Relaxed structures: Ca5Sc3

In Ca5Sc3, a fraction x of the Ca atoms was replaced by Li. Every composition used one cell of 8 atoms with 5 of these sites, and the atoms and the lattice relaxed.

Ca5Sc3 (Cmmm), relaxed in LDA (SIESTA):
{"group": "Cmmm", "cell": {"a": 7.888, "b": 11.038, "c": 5.49}, "sites": [["Ca", "2b", 0, 0.5, 0], ["Ca", "4e", 0.25, 0.25, 0], ["Ca", "4h", 0.243, 0, 0.5], ["Sc", "2a", 0, 0, 0], ["Sc", "4j", 0, 0.2432, 0.5]]}

LiCa4Sc3 (Cmmm), relaxed in r2SCAN (our DFT code):
{"group": "Cmmm", "cell": {"a": 7.961, "b": 11.432, "c": 5.635}, "sites": [["Ca", "4e", 0.25, 0.25, 0], ["Ca", "4h", 0.2387, 0.5, 0.5], ["Li", "2b", 0, 0.5, 0], ["Sc", "2a", 0, 0, 0], ["Sc", "4j", 0, 0.2297, 0.5]]}

LiCa4Sc3 (Cmmm), relaxed in HSE06 (our DFT code):
{"group": "Cmmm", "cell": {"a": 7.895, "b": 11.523, "c": 5.729}, "sites": [["Ca", "4e", 0.25, 0.25, 0], ["Ca", "4h", 0.2423, 0.5, 0.5], ["Li", "2b", 0, 0.5, 0], ["Sc", "2a", 0, 0, 0], ["Sc", "4j", 0, 0.2308, 0.5]]}

Li3Ca2Sc3 (Amm2), unstable to distortion according to a learned potential, relaxed in r2SCAN (our DFT code):
{"group": "Amm2", "cell": {"a": 5.26, "b": 10.613, "c": 7.576}, "sites": [["Ca", "2a", 0, 0, 0.5363], ["Ca", "2b", 0.5, 0, 0.2562], ["Li", "2b", 0.5, 0, 0.7554], ["Li", "4d", 0, 0.2379, 0.2455], ["Sc", "2a", 0, 0, 0.9957], ["Sc", "4e", 0.5, 0.2305, 0.9827]]}

Li3Ca2Sc3 (Amm2), unstable to distortion according to a learned potential, relaxed in HSE12s (our DFT code):
{"group": "Amm2", "cell": {"a": 5.247, "b": 10.65, "c": 7.721}, "sites": [["Ca", "2a", 0, 0, 0.5403], ["Ca", "2b", 0.5, 0, 0.2595], ["Li", "2b", 0.5, 0, 0.7542], ["Li", "4d", 0, 0.2368, 0.2444], ["Sc", "2a", 0, 0, 0.9939], ["Sc", "4e", 0.5, 0.227, 0.9817]]}

Li3Ca2Sc3 (Amm2), unstable to distortion according to a learned potential, relaxed in HSE06 (our DFT code):
{"group": "Amm2", "cell": {"a": 5.244, "b": 10.639, "c": 7.636}, "sites": [["Ca", "2a", 0, 0, 0.5398], ["Ca", "2b", 0.5, 0, 0.2595], ["Li", "2b", 0.5, 0, 0.7545], ["Li", "4d", 0, 0.2371, 0.2442], ["Sc", "2a", 0, 0, 0.9957], ["Sc", "4e", 0.5, 0.2272, 0.981]]}

Li3Ca2Sc3 (Amm2), unstable to distortion according to a learned potential, relaxed in LDA (SIESTA):
{"group": "Amm2", "cell": {"a": 5.062, "b": 10.145, "c": 7.339}, "sites": [["Ca", "2a", 0, 0, 0.5346], ["Ca", "2b", 0.5, 0, 0.2555], ["Li", "2b", 0.5, 0, 0.7542], ["Li", "4d", 0, 0.2391, 0.246], ["Sc", "2a", 0, 0, 0.9944], ["Sc", "4e", 0.5, 0.2322, 0.9847]]}

Li4CaSc3 (Cmmm), relaxed in r2SCAN (our DFT code):
{"group": "Cmmm", "cell": {"a": 7.27, "b": 10.212, "c": 5.056}, "sites": [["Ca", "2b", 0, 0.5, 0], ["Li", "4e", 0.25, 0.25, 0], ["Li", "4h", 0.2498, 0, 0.5], ["Sc", "2a", 0, 0, 0], ["Sc", "4j", 0, 0.2307, 0.5]]}

Li4CaSc3 (Cmmm), relaxed in HSE06 (our DFT code):
{"group": "Cmmm", "cell": {"a": 7.288, "b": 10.215, "c": 5.019}, "sites": [["Ca", "2b", 0, 0.5, 0], ["Li", "4e", 0.25, 0.25, 0], ["Li", "4h", 0.2488, 0, 0.5], ["Sc", "2a", 0, 0, 0], ["Sc", "4j", 0, 0.2288, 0.5]]}

Li5Sc3 (Cmmm), relaxed in PBEsol (our DFT code):
{"group": "Cmmm", "cell": {"a": 6.878, "b": 9.879, "c": 4.869}, "sites": [["Li", "2b", 0, 0.5, 0], ["Li", "4e", 0.25, 0.25, 0], ["Li", "4h", 0.2169, 0.5, 0.5], ["Sc", "2a", 0, 0, 0], ["Sc", "4j", 0, 0.2225, 0.5]]}

Li5Sc3 (Cmmm), relaxed in r2SCAN (our DFT code):
{"group": "Cmmm", "cell": {"a": 6.98, "b": 10.034, "c": 4.911}, "sites": [["Li", "2b", 0, 0.5, 0], ["Li", "4e", 0.25, 0.25, 0], ["Li", "4h", 0.2201, 0.5, 0.5], ["Sc", "2a", 0, 0, 0], ["Sc", "4j", 0, 0.2256, 0.5]]}

Li5Sc3 (Cmmm), relaxed in HSE12s (our DFT code):
{"group": "Cmmm", "cell": {"a": 7.052, "b": 10.112, "c": 4.853}, "sites": [["Li", "2b", 0, 0.5, 0], ["Li", "4e", 0.25, 0.25, 0], ["Li", "4h", 0.2256, 0.5, 0.5], ["Sc", "2a", 0, 0, 0], ["Sc", "4j", 0, 0.2295, 0.5]]}

Li5Sc3 (Cmmm), relaxed in HSE06 (our DFT code):
{"group": "Cmmm", "cell": {"a": 7.004, "b": 10.049, "c": 4.869}, "sites": [["Li", "2b", 0, 0.5, 0], ["Li", "4e", 0.25, 0.25, 0], ["Li", "4h", 0.2224, 0.5, 0.5], ["Sc", "2a", 0, 0, 0], ["Sc", "4j", 0, 0.2265, 0.5]]}

Li5Sc3 (Cmmm), relaxed in LDA (SIESTA):
{"group": "Cmmm", "cell": {"a": 6.718, "b": 9.656, "c": 4.769}, "sites": [["Li", "2b", 0, 0.5, 0], ["Li", "4e", 0.25, 0.25, 0], ["Li", "4h", 0.2163, 0.5, 0.5], ["Sc", "2a", 0, 0, 0], ["Sc", "4j", 0, 0.2226, 0.5]]}
